Ta4AsBr (P4mm)

Ta4AsBr was modelled from Ta4NBr (P4mm; itself made from Ta2Se by substitution) by replacing N by As.

How was it computed?
Structure relaxed by PBE in the program Quantum ESPRESSO. Relaxed separately: the machine-learned potential MACE-MPA-0.

Computing times, on virtual CPUs of a shared server
Method | k-points | One run
PBE (Quantum ESPRESSO) | 11×11×4 | 2.2 min on 4 CPUs
SCAN (VASP) | 11×11×4 | not given
MACE-MPA-0 | n/a | under 1 s on 1 CPU
One run is the wall time to compute the 6-atom cell from scratch, at fixed geometry with those k-points, plus any analysis of its bands, orbitals and charges, which differs between methods.

A machine-learned potential finds that this structure, once disturbed, distorts and gains at least 74 meV per atom. The density of states is a broadened average over interpolated bands, and can be 20% or more from the value at the Fermi level itself. The formation energy's elemental references include the Br2 molecule.

What does the calculation predict?
Property | PBE | MACE-MPA-0
Formation energy (eV/atom) | −0.196 | −0.238
Volume per atom (Å³) | 20.85 | 22.01
Density of states at E_F (states/eV per atom) | 0.68 | n/a

It has no band gap in PBE, and the states at the Fermi level are mainly Ta d.

What is known of its stability?
At 0 K, MACE-MPA-0 finds almost no stiffness against one strain.

Where are the atoms?
{"space_group": "P4mm (No. 99)", "abc_angstrom": [3.381, 3.381, 10.943], "angles": [90, 90, 90], "sites": [["As", "1a", 0, 0, 0.6652], ["Br", "1b", 0.5, 0.5, 0.3652], ["Ta", "1b", 0.5, 0.5, 0.7709], ["Ta", "1a", 0, 0, 0.2052], ["Ta", "1a", 0, 0, 0.9255], ["Ta", "1b", 0.5, 0.5, 0.068]]}